Relaxed structures: Cs2CdAsH

Films of Cs2CdAsH with (100) faces were cut to different thicknesses. Each has the bulk's composition, and bare surfaces. Indices refer to the conventional cell of the ordered crystal (P21/m). The in-plane lattice was held at the bulk's, and all atoms relaxed.

The (100) surface of Cs2CdAsH (P21/m), 7.2 Å film, relaxed in r2SCAN (VASP):
10
Lattice="4.5214 0 0 0 10.4925 0 0 0 17.6325" pbc="T T F"
H 1.13 1.305 6.446
Cs 3.391 3.88 6.621
Cs 3.391 9.224 6.621
As 1.13 6.552 7.977
Cd 1.13 1.306 8.317
Cd 3.391 6.552 9.315
As 3.391 1.306 9.655
Cs 1.13 3.978 11.011
Cs 1.13 9.126 11.012
H 3.391 6.553 11.186

The (100) surface of Cs2CdAsH (P21/m), 7.2 Å film, relaxed in PBEsol (GPAW):
10
Lattice="4.467 0 0 0 10.2654 0 0 0 17.6325" pbc="T T F"
H 1.117 1.28 6.462
Cs 3.35 3.798 6.651
Cs 3.35 9.023 6.652
As 1.117 6.41 7.981
Cd 1.117 1.279 8.308
Cd 3.35 6.409 9.324
As 3.35 1.277 9.651
Cs 1.117 3.89 10.982
Cs 1.117 8.931 10.98
H 3.35 6.407 11.17

The (100) surface of Cs2CdAsH (P21/m), 14.5 Å film, relaxed in r2SCAN (VASP):
20
Lattice="4.5214 0 0 0 10.4925 0 0 0 24.8739" pbc="T T F"
H 1.13 1.342 6.489
Cs 3.391 3.826 6.518
Cs 3.391 9.299 6.558
As 1.13 6.546 7.775
Cd 1.13 1.363 8.367
Cd 3.391 6.503 9.1
As 3.391 1.335 9.702
Cs 1.13 9.029 10.825
H 3.391 6.525 10.978
Cs 1.13 4.052 11.078
Cs 3.391 1.172 13.796
H 1.13 9.19 13.895
Cs 3.391 6.687 14.049
As 1.13 3.889 15.172
Cd 1.13 9.213 15.774
Cd 3.391 3.86 16.507
As 3.391 9.17 17.099
Cs 1.13 6.417 18.316
Cs 1.13 1.397 18.356
H 3.391 3.881 18.385

The (100) surface of Cs2CdAsH (P21/m), 14.5 Å film, relaxed in PBEsol (GPAW):
20
Lattice="4.467 0 0 0 10.2654 0 0 0 24.8739" pbc="T T F"
H 1.117 1.325 6.557
Cs 3.35 3.751 6.595
Cs 3.35 9.1 6.65
As 1.117 6.405 7.837
Cd 1.117 1.345 8.41
Cd 3.35 6.357 9.17
As 3.35 1.314 9.749
Cs 1.117 8.84 10.845
H 3.35 6.373 11.024
Cs 1.117 3.964 11.096
Cs 3.35 1.147 13.778
H 1.117 9.002 13.849
Cs 3.35 6.536 14.029
As 1.117 3.796 15.125
Cd 1.117 9.019 15.704
Cd 3.35 3.765 16.464
As 3.35 8.971 17.037
Cs 1.117 6.276 18.224
Cs 1.117 1.359 18.279
H 3.35 3.785 18.317

The (100) surface of Cs2CdAsH (P21/m), 21.7 Å film, relaxed in r2SCAN (VASP):
30
Lattice="4.5214 0 0 0 10.4925 0 0 0 32.1152" pbc="T T F"
H 1.13 1.347 6.421
Cs 3.391 3.835 6.469
Cs 3.391 9.296 6.49
As 1.13 6.553 7.728
Cd 1.13 1.355 8.299
Cd 3.391 6.519 9.054
As 3.391 1.32 9.633
Cs 1.13 9.037 10.778
H 3.391 6.558 10.932
Cs 1.13 4.049 11.011
Cs 3.391 1.139 13.693
H 1.13 9.225 13.901
Cs 3.391 6.741 13.997
As 1.13 3.88 15.004
Cd 1.13 9.277 15.786
Cd 3.391 3.804 16.329
As 3.391 9.201 17.112
Cs 1.13 6.34 18.118
H 3.391 3.856 18.214
Cs 1.13 1.449 18.422
Cs 3.391 9.032 21.104
H 1.13 6.524 21.183
Cs 3.391 4.044 21.337
As 1.13 1.269 22.482
Cd 1.13 6.562 23.061
Cd 3.391 1.234 23.816
As 3.391 6.528 24.388
Cs 1.13 3.785 25.625
Cs 1.13 9.246 25.646
H 3.391 1.242 25.694

The (100) surface of Cs2CdAsH (P21/m), 21.7 Å film, relaxed in PBEsol (GPAW):
30
Lattice="4.467 0 0 0 10.2654 0 0 0 32.1152" pbc="T T F"
H 1.117 1.335 6.55
Cs 3.35 3.762 6.606
Cs 3.35 9.106 6.64
As 1.117 6.419 7.844
Cd 1.117 1.341 8.403
Cd 3.35 6.38 9.176
As 3.35 1.303 9.74
Cs 1.117 8.849 10.856
H 3.35 6.413 11.032
Cs 1.117 3.971 11.089
Cs 3.35 1.117 13.724
H 1.117 9.04 13.912
Cs 3.35 6.596 14.036
As 1.117 3.791 15.012
Cd 1.117 9.088 15.773
Cd 3.35 3.71 16.342
As 3.35 9.007 17.103
Cs 1.117 6.202 18.08
H 3.35 3.758 18.203
Cs 1.117 1.416 18.391
Cs 3.35 8.828 21.026
H 1.117 6.386 21.084
Cs 3.35 3.949 21.259
As 1.117 1.23 22.375
Cd 1.117 6.418 22.939
Cd 3.35 1.192 23.712
As 3.35 6.379 24.271
Cs 1.117 3.692 25.475
Cs 1.117 9.036 25.51
H 3.35 1.197 25.565
